Relaxed structures: KAgC2

One point defect at a time was put into KAgC2: Ag-on-K antisite; Ag vacancy; K interstitial. The perfect cell has 32 atoms. Its lattice was held, and the atoms relaxed.

KAgC2 (P4/mmm), relaxed in PBEsol:
{"group": "P4/mmm", "cell": {"a": 4.226, "c": 5.261}, "sites": [["Ag", "1d", 0.5, 0.5, 0.5], ["C", "2h", 0.5, 0.5, 0.1185], ["K", "1a", 0, 0, 0]]}

KAgC2 (P4/mmm), relaxed in r2SCAN+D3(BJ):
{"group": "P4/mmm", "cell": {"a": 4.201, "c": 5.287}, "sites": [["Ag", "1d", 0.5, 0.5, 0.5], ["C", "2h", 0.5, 0.5, 0.1171], ["K", "1a", 0, 0, 0]]}

A neutral Ag-on-K antisite in KAgC2 (P4/mmm), 32-atom cell, relaxed in r2SCAN:
32
Lattice="8.5043 0 5.2965 0 8.5043 5.2965 0 -8.5043 5.2965" pbc="T T T"
Ag 1.915 -1.915 2.641
C 2.075 -2.076 4.672
C 2.175 2.167 4.682
K 0.035 -4.297 5.303
K 4.297 -0.035 5.303
K 4.318 4.186 5.334
C 2.161 -6.345 5.923
C 6.345 -2.162 5.923
C 2.046 -2.046 5.913
C 6.754 1.75 5.918
C 2.159 2.151 5.923
C 1.722 6.782 5.914
Ag 1.825 -1.825 7.934
Ag 6.572 1.932 7.942
Ag 2.159 -6.352 7.95
Ag 6.351 -2.16 7.95
Ag 2.119 2.113 7.952
C 6.825 -6.825 9.97
C 6.337 -2.175 9.979
C 1.655 -1.655 9.966
C 2.143 2.141 9.98
C 6.422 2.082 9.972
C 6.363 6.361 9.98
K 8.502 0.002 10.512
K 4.201 0.015 10.599
K 4.251 4.253 10.588
K 8.489 4.303 10.599
C 6.353 -2.159 11.22
C 6.453 2.051 11.213
Ag 6.391 -2.119 13.249
Ag 6.666 1.838 13.233
Ag 8.493 0.011 15.643

A neutral Ag-on-K antisite in KAgC2 (P4/mmm), 32-atom cell, relaxed in PBEsol:
32
Lattice="8.4512 0 5.2607 0 8.4512 5.2607 0 -8.4512 5.2607" pbc="T T T"
Ag 1.9 -1.9 2.575
C 2.055 -2.055 4.589
C 2.183 2.169 4.69
K 0.047 -4.274 5.279
K 4.274 -0.047 5.279
K 4.338 4.113 5.367
C 2.006 -2.006 5.837
C 1.681 6.77 5.836
C 2.18 -6.277 5.938
C 6.277 -2.18 5.938
C 6.713 1.738 5.862
C 2.142 2.129 5.937
Ag 1.754 -1.754 7.834
Ag 2.19 -6.274 7.943
Ag 6.274 -2.19 7.943
Ag 6.51 1.941 7.863
Ag 2.085 2.076 7.945
Ag 6.375 6.366 7.945
C 1.573 -1.573 9.848
C 6.842 -6.842 9.879
C 6.382 2.069 9.878
C 6.282 -2.183 9.951
C 2.13 2.126 9.953
C 6.325 6.321 9.953
K 8.447 0.004 10.379
K 4.168 0.014 10.54
K 4.224 4.227 10.504
K 8.437 4.283 10.54
C 6.44 2.011 11.125
C 6.322 -2.142 11.198
Ag 6.684 1.767 13.122
Ag 8.433 0.018 15.325

A neutral Ag vacancy in KAgC2 (P4/mmm), 32-atom cell, spin-polarized, relaxed in r2SCAN:
{"group": "I4/mmm", "cell": {"a": 12.027, "c": 10.593}, "sites": [["Ag", "2b", 0, 0, 0.5], ["Ag", "4c", 0, 0.5, 0], ["Ag", "8h", 0.244, 0.244, 0.5], ["C", "4e", 0, 0, 0.1896], ["C", "4e", 0, 0, 0.3073], ["C", "8g", 0, 0.5, 0.1915], ["C", "16m", 0.2476, 0.2476, 0.3084], ["K", "16n", 0, 0.2489, 0.2388]]}

A neutral Ag vacancy in KAgC2 (P4/mmm), 32-atom cell, spin-polarized, relaxed in PBEsol:
{"group": "I4/mmm", "cell": {"a": 11.952, "c": 10.521}, "sites": [["Ag", "2b", 0, 0, 0.5], ["Ag", "4c", 0, 0.5, 0], ["Ag", "8h", 0.2438, 0.2438, 0.5], ["C", "4e", 0, 0, 0.1893], ["C", "4e", 0, 0, 0.3084], ["C", "8g", 0, 0.5, 0.1907], ["C", "16m", 0.2475, 0.2475, 0.3092], ["K", "16n", 0, 0.2485, 0.2391]]}

A neutral Ag vacancy in KAgC2 (P4/mmm), 32-atom cell, spin-polarized, relaxed in r2SCAN+D3(BJ):
{"group": "I4/mmm", "cell": {"a": 11.883, "c": 10.575}, "sites": [["Ag", "2b", 0, 0, 0.5], ["Ag", "4c", 0, 0.5, 0], ["Ag", "8h", 0.2427, 0.2427, 0.5], ["C", "4e", 0, 0, 0.1891], ["C", "4e", 0, 0, 0.307], ["C", "8g", 0, 0.5, 0.1914], ["C", "16m", 0.2471, 0.2471, 0.3084], ["K", "16n", 0, 0.2488, 0.2364]]}

A neutral K interstitial in KAgC2 (P4/mmm), 32-atom cell, relaxed in r2SCAN:
{"group": "I4mm", "cell": {"a": 12.027, "c": 10.593}, "sites": [["Ag", "8d", 0, 0.256, 0.9996], ["Ag", "8d", 0, 0.2561, 0.5003], ["C", "8d", 0, 0.2464, 0.3087], ["C", "8d", 0, 0.2466, 0.1912], ["C", "8d", 0, 0.2528, 0.8086], ["C", "8d", 0, 0.2529, 0.6913], ["K", "2a", 0, 0, 0.1046], ["K", "2a", 0, 0, 0.3959], ["K", "2a", 0, 0, 0.7502], ["K", "4b", 0, 0.5, 0.2501], ["K", "8c", 0.2499, 0.2499, 0.75]]}

A neutral K interstitial in KAgC2 (P4/mmm), 32-atom cell, relaxed in PBEsol:
{"group": "I4mm", "cell": {"a": 11.952, "c": 10.521}, "sites": [["Ag", "8d", 0, 0.2557, 0.9997], ["Ag", "8d", 0, 0.2557, 0.5003], ["C", "8d", 0, 0.2467, 0.3095], ["C", "8d", 0, 0.2467, 0.1905], ["C", "8d", 0, 0.253, 0.8094], ["C", "8d", 0, 0.253, 0.6906], ["K", "2a", 0, 0, 0.1039], ["K", "2a", 0, 0, 0.3963], ["K", "2a", 0, 0, 0.7501], ["K", "4b", 0, 0.5, 0.25], ["K", "8c", 0.2499, 0.2499, 0.75]]}

A neutral K interstitial in KAgC2 (P4/mmm), 32-atom cell, relaxed in r2SCAN+D3(BJ):
{"group": "I4mm", "cell": {"a": 11.883, "c": 10.575}, "sites": [["Ag", "8d", 0, 0.2574, 0.9996], ["Ag", "8d", 0, 0.2574, 0.5004], ["C", "8d", 0, 0.2471, 0.1912], ["C", "8d", 0, 0.2471, 0.3088], ["C", "8d", 0, 0.2532, 0.8087], ["C", "8d", 0, 0.2532, 0.6913], ["K", "2a", 0, 0, 0.1044], ["K", "2a", 0, 0, 0.3957], ["K", "2a", 0, 0, 0.75], ["K", "4b", 0, 0.5, 0.25], ["K", "8c", 0.2498, 0.2498, 0.75]]}
